Relaxed structures: Al2SeS

Sheets with different numbers of (0001) layers were taken from layered Al2SeS, stacked as in the bulk. Indices refer to the conventional cell of the ordered crystal (R3m). Each sheet stands free in vacuum, and its atoms and in-plane lattice relaxed.

Al2SeS (R3m), relaxed in PBEsol+D3 (GPAW):
{"group": "R3m", "cell": {"a": 3.621, "c": 23.765}, "sites": [["Al", "3a", 0, 0, 0.8919], ["Al", "3a", 0, 0, 0.9998], ["S", "3a", 0, 0, 0.3765], ["Se", "3a", 0, 0, 0.1741]]}

A sheet of Al2SeS (R3m), 1 layer, relaxed in PBEsol+D3 (GPAW):
4
Lattice="3.6188 0 0 -1.8094 3.134 0 0 0 17.8092" pbc="T T F"
S 1.809 1.045 6.49
Al 0 0 7.527
Al 0 0 10.096
Se 1.809 1.045 11.316

A sheet of Al2SeS (R3m), 2 layers, relaxed in PBEsol+D3 (GPAW):
8
Lattice="3.6193 0 0 -1.8096 3.1344 0 0 0 25.8068" pbc="T T F"
S 1.81 1.045 6.514
Al 0 0 7.55
Al 0 0 10.119
Se 1.81 1.045 11.336
S 0 2.09 14.469
Al 1.81 1.045 15.501
Al 1.81 1.045 18.069
Se 0 2.09 19.288

A sheet of Al2SeS (R3m), 3 layers, relaxed in PBEsol+D3 (GPAW):
12
Lattice="3.6192 0 0 -1.8096 3.1344 0 0 0 33.8043" pbc="T T F"
S 1.81 1.045 6.526
Al 0 0 7.563
Al 0 0 10.132
Se 1.81 1.045 11.35
S 0 2.09 14.492
Al 1.81 1.045 15.524
Al 1.81 1.045 18.093
Se 0 2.09 19.31
S 0 0 22.453
Al 0 2.09 23.486
Al 0 2.09 26.054
Se 0 0 27.273

A sheet of Al2SeS (R3m), 4 layers, relaxed in PBEsol+D3 (GPAW):
16
Lattice="3.6191 0 0 -1.8096 3.1343 0 0 0 41.8019" pbc="T T F"
S 1.81 1.045 6.534
Al 0 0 7.571
Al 0 0 10.14
Se 1.81 1.045 11.358
S 0 2.09 14.504
Al 1.81 1.045 15.537
Al 1.81 1.045 18.105
Se 0 2.09 19.323
S 0 0 22.477
Al 0 2.09 23.51
Al 0 2.09 26.078
Se 0 0 27.296
S 1.81 1.045 30.442
Al 0 0 31.475
Al 0 0 34.043
Se 1.81 1.045 35.262
